Computed properties of KPdH (Cmcm)

The starting structure is a calculated one from the Alexandria database (agm001031458).

Structure relaxed by HSE06 in our DFT code. Also run on that structure: r2SCAN+SOC (our DFT code) and the hybrid HISS+SOC (our DFT code). Relaxed separately: r2SCAN (our DFT code).

Computing times, on virtual CPUs of a shared AMD EPYC server
Method | k-points | One run
HSE06 (our DFT code) | 6×6×5 | 43 s on 2 CPUs
HSE06 (VASP) | 3×3×3 | not given
r2SCAN (our DFT code) | 6×6×5 | 28 s on 1 CPU
r2SCAN+SOC (our DFT code) | 6×6×5 | 47 s on 1 CPU
HISS+SOC (our DFT code) | 3×3×3 | 81 s on 2 CPUs
One run is the wall time to compute the 6-atom cell from scratch, at fixed geometry with those k-points, plus any analysis of its bands, orbitals and charges, which differs between methods. Semilocal runs correct the energies, forces and stresses of HSE06 (VASP) and HISS+SOC (our DFT code) for a coarse k-mesh, and a single run's time leaves them out.

HISS is a doubly range-separated hybrid on PBE, with exact exchange only at middle range.

The crystal is orthorhombic, Cmcm (No. 63), with a = 5.458 Å, b = 9.027 Å, c = 5.594 Å. Its sites are H 4c (0, 0.112, 1/4); K 4c (0, 0.672, 1/4); Pd 4a (0, 0, 0).

Property | Method and value
Band gap (eV) | HSE06 gives 1.77, r2SCAN gives 1.05, r2SCAN+SOC gives 1.05, HISS+SOC gives 1.93
Formation energy (eV/atom) | HSE06 gives −0.356, r2SCAN gives −0.265
Volume per atom (Å³) | HSE06 gives 22.97, r2SCAN gives 22.06
Harmonic-mean electron mass (m_e) | r2SCAN gives 0.509, r2SCAN+SOC gives 0.500, HISS+SOC gives 0.510

In HSE06 the gap is indirect; the valence edge is mainly Pd d.

At 0 K, PBEsol in our DFT code finds no imaginary vibration at the zone centre.